Relaxed structures: Ba2HfO4

Films of Ba2HfO4 with (001) faces were cut to different thicknesses. Each has the bulk's composition, and bare surfaces. Indices refer to the conventional cell of the ordered crystal (I4/mmm). The in-plane lattice was held at the bulk's, and all atoms relaxed.

Ba2HfO4 (I4/mmm), relaxed in r2SCAN+D3(BJ):
{"group": "I4/mmm", "cell": {"a": 4.155, "c": 13.438}, "sites": [["Ba", "4e", 0, 0, 0.3522], ["Hf", "2a", 0, 0, 0], ["O", "4c", 0, 0.5, 0], ["O", "4e", 0, 0, 0.1564]]}

The (001) surface of Ba2HfO4 (I4/mmm), 6.7 Å film, relaxed in r2SCAN:
7
Lattice="4.1662 0 0 0 4.1662 0 0 0 17.197" pbc="T T F"
O 2.083 2.083 6.521
Ba 0 0 6.607
O 2.083 0 8.599
O 0 2.083 8.599
Hf 2.083 2.083 8.599
Ba 0 0 10.59
O 2.083 2.083 10.676

The (001) surface of Ba2HfO4 (I4/mmm), 6.7 Å film, relaxed in PBEsol:
7
Lattice="4.1468 0 0 0 4.1468 0 0 0 17.197" pbc="T T F"
O 2.073 2.073 6.526
Ba 0 0 6.633
O 2.073 0 8.599
O 0 2.073 8.599
Hf 2.073 2.073 8.599
Ba 0 0 10.564
O 2.073 2.073 10.671

The (001) surface of Ba2HfO4 (I4/mmm), 6.7 Å film, relaxed in r2SCAN+D3(BJ):
7
Lattice="4.1547 0 0 0 4.1547 0 0 0 17.197" pbc="T T F"
O 2.077 2.077 6.519
Ba 0 0 6.604
O 2.077 0 8.599
O 0 2.077 8.599
Hf 2.077 2.077 8.599
Ba 0 0 10.593
O 2.077 2.077 10.678

The (001) surface of Ba2HfO4 (I4/mmm), 13.3 Å film, relaxed in r2SCAN:
14
Lattice="4.1662 0 0 0 4.1662 0 0 0 23.8639" pbc="T T F"
O 2.083 2.083 6.484
Ba 0 0 6.58
O 2.083 0 8.544
O 0 2.083 8.544
Hf 2.083 2.083 8.541
Ba 0 0 10.561
O 2.083 2.083 10.669
O 0 0 13.195
Ba 2.083 2.083 13.303
Hf 0 0 15.323
O 2.083 0 15.32
O 0 2.083 15.32
Ba 2.083 2.083 17.283
O 0 0 17.38

The (001) surface of Ba2HfO4 (I4/mmm), 13.3 Å film, relaxed in PBEsol:
14
Lattice="4.1468 0 0 0 4.1468 0 0 0 23.8639" pbc="T T F"
O 2.073 2.073 6.526
Ba 0 0 6.644
O 2.073 0 8.58
O 0 2.073 8.58
Hf 2.073 2.073 8.576
Ba 0 0 10.574
O 2.073 2.073 10.701
O 0 0 13.163
Ba 2.073 2.073 13.29
Hf 0 0 15.288
O 2.073 0 15.284
O 0 2.073 15.284
Ba 2.073 2.073 17.22
O 0 0 17.338

The (001) surface of Ba2HfO4 (I4/mmm), 13.3 Å film, relaxed in r2SCAN+D3(BJ):
14
Lattice="4.1547 0 0 0 4.1547 0 0 0 23.8639" pbc="T T F"
O 2.077 2.077 6.489
Ba 0 0 6.585
Hf 2.077 2.077 8.548
O 2.077 0 8.551
O 0 2.077 8.551
Ba 0 0 10.566
O 2.077 2.077 10.674
O 0 0 13.19
Ba 2.077 2.077 13.298
Hf 0 0 15.316
O 2.077 0 15.312
O 0 2.077 15.312
Ba 2.077 2.077 17.279
O 0 0 17.375

The (001) surface of Ba2HfO4 (I4/mmm), 20.0 Å film, relaxed in r2SCAN:
21
Lattice="4.1662 0 0 0 4.1662 0 0 0 30.5308" pbc="T T F"
O 2.083 2.083 6.447
Ba 0 0 6.543
O 2.083 0 8.507
O 0 2.083 8.507
Hf 2.083 2.083 8.504
Ba 0 0 10.523
O 2.083 2.083 10.631
O 0 0 13.161
Ba 2.083 2.083 13.274
Hf 0 0 15.265
O 2.083 0 15.265
O 0 2.083 15.265
Ba 2.083 2.083 17.256
O 0 0 17.37
O 2.083 2.083 19.9
Ba 0 0 20.008
O 2.083 0 22.024
O 0 2.083 22.024
Hf 2.083 2.083 22.027
Ba 0 0 23.988
O 2.083 2.083 24.084

The (001) surface of Ba2HfO4 (I4/mmm), 20.0 Å film, relaxed in PBEsol:
21
Lattice="4.1468 0 0 0 4.1468 0 0 0 30.5308" pbc="T T F"
O 2.073 2.073 6.526
Ba 0 0 6.644
O 2.073 0 8.58
O 0 2.073 8.58
Hf 2.073 2.073 8.576
Ba 0 0 10.572
O 2.073 2.073 10.7
O 0 0 13.167
Ba 2.073 2.073 13.3
Hf 0 0 15.265
O 2.073 0 15.265
O 0 2.073 15.265
Ba 2.073 2.073 17.231
O 0 0 17.364
O 2.073 2.073 19.831
Ba 0 0 19.958
O 2.073 0 21.95
O 0 2.073 21.95
Hf 2.073 2.073 21.954
Ba 0 0 23.887
O 2.073 2.073 24.005

The (001) surface of Ba2HfO4 (I4/mmm), 20.0 Å film, relaxed in r2SCAN+D3(BJ):
21
Lattice="4.1547 0 0 0 4.1547 0 0 0 30.5308" pbc="T T F"
O 2.077 2.077 6.463
Ba 0 0 6.559
O 2.077 0 8.526
O 0 2.077 8.526
Hf 2.077 2.077 8.522
Ba 0 0 10.539
O 2.077 2.077 10.647
O 0 0 13.163
Ba 2.077 2.077 13.278
Hf 0 0 15.265
O 2.077 0 15.265
O 0 2.077 15.265
Ba 2.077 2.077 17.253
O 0 0 17.368
O 2.077 2.077 19.883
Ba 0 0 19.992
O 2.077 0 22.005
O 0 2.077 22.005
Hf 2.077 2.077 22.009
Ba 0 0 23.972
O 2.077 2.077 24.068
